Monoclinic Ti8Si5Ge3 from first principles

The starting structure is that of TiSi (Pmm2), with 3/8 of the Si replaced by Ge in one ordered arrangement.

How was it computed?
PBEsol: plane-wave DFT (VASP), gave the structure
MACE-MPA-0: machine-learned potential, relaxed for itself
SCAN: meta-GGA DFT (VASP), at the PBEsol geometry

Computing times, on virtual CPUs of a shared server
Method | k-points | One run
PBEsol (VASP) | 4×9×4 | 4.5 min on 8 CPUs
SCAN (VASP) | 4×9×4 | 6.9 min on 6 CPUs
MACE-MPA-0 | n/a | under 1 s on 1 CPU
One run is the wall time to compute the 16-atom cell from scratch, at fixed geometry with those k-points, plus any analysis of its bands, orbitals and charges, which differs between methods.

The density of states is a broadened average over interpolated bands, and can be 20% or more from the value at the Fermi level itself.

Where are the atoms?
The crystal is monoclinic (Pm). Its primitive cell in extended XYZ format, in Å:
16
Lattice="0 8.3855 0.0001 3.6075 0 0 0 -4.5332 -7.7961" pbc="T T T"
Si 0 2.677 -1.163
Si 1.804 -2.789 -7.142
Si 0 -0.587 -3.019
Si 1.804 3.607 -3.006
Si 1.804 6.895 -1.281
Ti 0 -1.227 -6.08
Ti 1.804 4.295 -0.226
Ti 1.804 1.069 -2.13
Ti 0 0.102 -0.213
Ti 0 5.232 -2.159
Ti 1.804 -2.177 -4.08
Ti 1.804 2.994 -6.047
Ti 0 2.054 -4.042
Ge 0 1.394 -7.078
Ge 1.804 0.387 -4.991
Ge 0 4.604 -5.081

What does the calculation predict?
Method | Formation energy (eV/atom) | Volume per atom (Å³) | Bulk modulus (GPa) | Density of states within 0.4 eV of E_F (states/eV per atom)
PBEsol | −0.587 | 14.74 | n/a | 0.58
MACE-MPA-0 | −0.506 | 15.18 | 117 | n/a
SCAN | n/a | n/a | n/a | 0.51

It has no band gap in PBEsol, and the states at the Fermi level are mainly Ti d.

What is known of its stability?
At 0 K, MACE-MPA-0 finds no imaginary vibration in a supercell of 32 atoms.